Crystal record: Mn2CrSi (I4/mmm)

Mn2CrSi was built from Mn2FeSi (I4/mmm) by replacing Fe by Cr.

Structure relaxed by PBEsol in the program VASP. Also run on that structure: MGGAC (VASP). Relaxed separately: the machine-learned potential SevenNet-l3i5.

Computing times, on virtual CPUs of a shared AMD EPYC server
Method | k-points | One run
PBEsol (VASP) | 10×10×10 | not given
MGGAC (VASP) | 10×10×10 | not given
r2SCAN (our DFT code) | 10×10×10 | 90 s on 1 CPU
RPA@PBEsol (VASP) | n/a | not given
SevenNet-l3i5 | n/a | under 1 s on 1 CPU
PBEsol+DMFT (w2dynamics) | 12×12×12 | not given
One run is the wall time to compute the 8-atom cell from scratch, at fixed geometry with those k-points, plus any analysis of its bands, orbitals and charges, which differs between methods. The RPA's time for a cell covers about twenty starts of its program, on the primitive cell and several k-meshes, which count as one run. DMFT's k-points and times are for primitive cells, which can have fewer atoms, and one run covers its bands and all the iterations of its loop.

The formation energy's elemental references include antiferromagnetic fcc Mn. MGGAC is a meta-GGA whose exchange comes from a model hole and depends on the kinetic energy density alone. The density of states is a broadened average over interpolated bands, and can be 20% or more from the value at the Fermi level itself. Bulk Mn2CrSi was computed with parallel spins. At its relaxed geometry under PBEsol, one antiparallel start ends about 20 meV per magnetic atom higher, and no other order was tried.

Formation energy (eV/atom): SevenNet-l3i5 gives −0.391
Spin moment per atom (μB): MGGAC gives 1.15
Volume per atom (Å³): SevenNet-l3i5 gives 11.43
Bulk modulus (GPa): SevenNet-l3i5 gives 257
Density of states at E_F (states/eV per atom): MGGAC gives 0.59

The hybrid HISS in our DFT code has no result, as its electronic state failed the program's own checks. The hybrid HSE06 in our DFT code has no result, as its electronic state failed the program's own checks. Dynamical mean-field theory (PBEsol+DMFT in w2dynamics; U = 4.5 eV and J = 0.7 eV on Cr d; U = 6 eV and J = 0.76 eV on Mn d) describes the paramagnet at 600 K. Such results depend on U and J. The paramagnet is a metal whose quasiparticles are damped, so its mass enhancement is rough. It has a mass enhancement of 2.6 and unscreened d moments of up to 1.6 μB.

At 0 K, PBEsol in our DFT code finds no imaginary vibration at the zone centre. The RPA's numerical error is about 5 meV per atom in a crystal with a clear gap and 15 in one without (40 in a magnetic metal), or at times three times that, so it doesn't resolve smaller differences. Its formation energies count from magnetic elements whose own energies can be 0.1 to 0.2 eV per atom off. In RPA@PBEsol (VASP), at the PBEsol geometry and so with some strain energy, this crystal's formation energy from the elements is −0.169 eV/atom.

Tetragonal, I4/mmm (No. 139), with a = 3.944 Å, c = 11.302 Å
Si 4e (0, 0, 0.3811)
Mn 4c (0, 1/2, 0), 4e (0, 0, 0.1247)
Cr 4d (0, 1/2, 1/4)